Tetragonal MgYNS from first principles

MgYNS was modelled from MgScNO (P4/mmm) by replacing O by S, then replacing Sc by Y.

How was it computed?
We optimised the atoms and lattice with plane-wave r2SCAN in our DFT code, keeping the symmetry. We then ran the hybrid HSE06 (our DFT code) on the result. For comparison we relaxed it with PBEsol (VASP).

Computing times, on virtual CPUs of a shared AMD EPYC server
Method | k-points | One run
r2SCAN (our DFT code) | 8×8×5 | 20 s on 1 CPU
PBEsol (VASP) | 8×8×5 | not given
LAK (VASP) | 8×8×5 | not given
TASK (VASP) | 8×8×5 | not given
r2SCANh (VASP) | 5×5×3 | not given
HSE06 (our DFT code) | 5×5×3 | 16 s on 1 CPU
RPA@r2SCAN (VASP) | n/a | not given
One run is the wall time to compute the 4-atom cell from scratch, at fixed geometry with those k-points, plus any analysis of its bands, orbitals and charges, which differs between methods. The RPA's time for a cell covers about twenty starts of its program, on the primitive cell and several k-meshes, which count as one run.

A machine-learned potential finds that this structure, once disturbed, distorts and gains at least 94 meV per atom. The formation energy's elemental references include the S8 molecule.

Where are the atoms?
data_MgYNS
_symmetry_space_group_name_H-M 'P4/mmm'
_symmetry_Int_Tables_number 123
_cell_length_a 3.478
_cell_length_b 3.478
_cell_length_c 5.436
_cell_angle_alpha 90
_cell_angle_beta 90
_cell_angle_gamma 90
loop_
_atom_site_label
_atom_site_fract_x
_atom_site_fract_y
_atom_site_fract_z
N1 0 0 0.5
S1 0.5 0.5 0
Mg1 0 0 0
Y1 0.5 0.5 0.5

Y has 4 N at 2.46 and 2 S at 2.72 Å; Mg has 4 S at 2.46 Å.

What does the calculation predict?
Property | r2SCAN | HSE06 | PBEsol
Band gap (eV) | 1.16 | 1.78 | 0.66
Formation energy (eV/atom) | −1.611 | n/a | −1.464
Volume per atom (Å³) | 16.43 | n/a | 16.08
Bulk modulus (GPa) | n/a | n/a | 113
Harmonic-mean electron mass (m_e) | 0.336 | n/a | 0.308
Harmonic-mean hole mass (m_e) | 0.38 | n/a | 0.33

In r2SCAN the gap is indirect; the valence edge is mainly N p; the conduction edge is mainly Y d.

What is known of its stability?
At 0 K, r2SCAN finds it unstable, with imaginary vibration at the zone centre (down to 245i cm⁻¹). The RPA's numerical error is about 5 meV per atom in a crystal with a clear gap and 15 in one without, or at times three times that, so it doesn't resolve smaller differences. In RPA@r2SCAN (VASP), at the r2SCAN geometry, this crystal's formation energy from the elements is −1.651 eV/atom.